Orthorhombic ScAlTe2H2 from first principles

ScAlTe2H2 was built from YGaSe2H2 (Pmm2; itself made from YSeH by substitution) by replacing Se by Te, then replacing Y by Sc, then replacing Ga by Al.

How was it computed?
We optimised the atoms and lattice with plane-wave PBEsol in GPAW, keeping the symmetry. For comparison we relaxed it with the machine-learned potential SevenNet-l3i5.

Computing times, on virtual CPUs of a shared server
Method | k-points | One run
PBEsol (GPAW) | 10×9×5 | 1.7 min on 2 CPUs
SevenNet-l3i5 | n/a | under 1 s on 1 CPU
One run is the wall time to compute the 6-atom cell from scratch, at fixed geometry with those k-points, plus any analysis of its bands, orbitals and charges, which differs between methods.

A machine-learned potential finds that this structure, once disturbed, distorts and gains at least 71 meV per atom. The density of states is a broadened average over interpolated bands, and can be 20% or more from the value at the Fermi level itself. A review of the runs doubts the density of states, as the k-mesh, or the interpolation on it, may be too coarse.

Where are the atoms?
The crystal is orthorhombic (Pmm2). Its primitive cell in POSCAR format:
ScAlTe2H2
1.0
3.4078 0 0
0 3.9335 0
0 0 7.5329
H Al Te Sc
2 1 2 1
Direct
0 0 0.6433
0.5 0 0.1206
0 0 0.0353
0.5 0.5 0.8312
0 0.5 0.3378
0.5 0 0.5318

What does the calculation predict?
Property | Method and value
Formation energy (eV/atom) | PBEsol gives −0.410, SevenNet-l3i5 gives −0.358
Volume per atom (Å³) | PBEsol gives 16.83, SevenNet-l3i5 gives 18.80
Density of states at E_F (states/eV per atom) | PBEsol gives 0.20

It has no band gap in PBEsol, and the states at the Fermi level are mainly Te p and Sc d.

What is known of its stability?
At 0 K, SevenNet-l3i5 finds it unstable, with imaginary vibration at the zone centre (down to 55i cm⁻¹).